Relaxed structures: YPt2InSb

In YPt2InSb, every Sb atom was replaced by P, As or Bi. Each began in the structure of YPt2InSb, and the atoms and the lattice relaxed within its symmetry.

YPt2InAs (P4/nmm), unstable to distortion according to a learned potential, relaxed in PBEsol:
{"group": "P4/nmm", "origin": 2, "cell": {"a": 4.597, "c": 9.586}, "sites": [["As", "2b", 0.25, 0.75, 0.5], ["In", "2c", 0.25, 0.25, 0.8664], ["Pt", "2a", 0.25, 0.75, 0], ["Pt", "2c", 0.25, 0.25, 0.5978], ["Y", "2c", 0.25, 0.25, 0.2537]]}

YPt2InAs (P4/nmm), held on the lattice of YPt2InSb, relaxed in PBEsol:
{"group": "P4/nmm", "origin": 2, "cell": {"a": 4.766, "c": 9.678}, "sites": [["As", "2b", 0.25, 0.75, 0.5], ["In", "2c", 0.25, 0.25, 0.8706], ["Pt", "2a", 0.25, 0.75, 0], ["Pt", "2c", 0.25, 0.25, 0.5946], ["Y", "2c", 0.25, 0.25, 0.2502]]}
